Computed properties of Ir3Zn (Imm2)

The starting structure is a calculated one, made by putting other elements into a structure from the Materials Project or the Crystallography Open Database and relaxing it with the learned potential PET-OMat.

Quantum ESPRESSO relaxed the cell in PBEsol, with GBRV 1.5 ultrasoft PBEsol pseudopotentials, cutoffs of 45 Ry for the orbitals and 360 Ry for the density, and Gaussian smearing of 0.1 eV. A copy was also relaxed with the machine-learned potential PET-OMat-S.

Computing times, on virtual CPUs of a shared Intel Xeon server
Method | k-points | One run
PBEsol (Quantum ESPRESSO) | 15×15×15 | 3.3 min on 8 CPUs
r2SCAN (VASP) | 15×15×15 | not given
MGGAC (VASP) | 15×15×15 | not given
PET-OMat-S | n/a | under 1 s on 1 CPU
One run is the wall time to compute the 4-atom cell from scratch, at fixed geometry with those k-points, plus any analysis of its bands, orbitals and charges, which differs between methods.

The Fermi velocity is from interpolated bands, which at times puts it 10 to 20% too low. The density of states is a broadened average over interpolated bands, and can be 20% or more from the value at the Fermi level itself.

{"space_group": "Imm2 (No. 44)", "abc_angstrom": [2.718, 8.688, 4.698], "angles": [90, 90, 90], "sites": [["Zn", "2b", 0.5, 0, 0.4862], ["Ir", "2a", 0, 0, 0.9986], ["Ir", "4d", 0, 0.2548, 0.312]]}

Property | Method and value
Formation energy (eV/atom) | PBEsol gives −0.082, PET-OMat-S gives −0.091
Volume per atom (Å³) | PBEsol gives 13.87, PET-OMat-S gives 14.42
Bulk modulus (GPa) | PET-OMat-S gives 271
Density of states at E_F (states/eV per atom) | PBEsol gives 0.49
Mean Fermi velocity (10⁵ m/s) | PBEsol gives 5.3

It has no band gap in PBEsol, and the states at the Fermi level are mainly Ir d.

At 0 K, PET-OMat-S finds no imaginary vibration in a supercell of 64 atoms.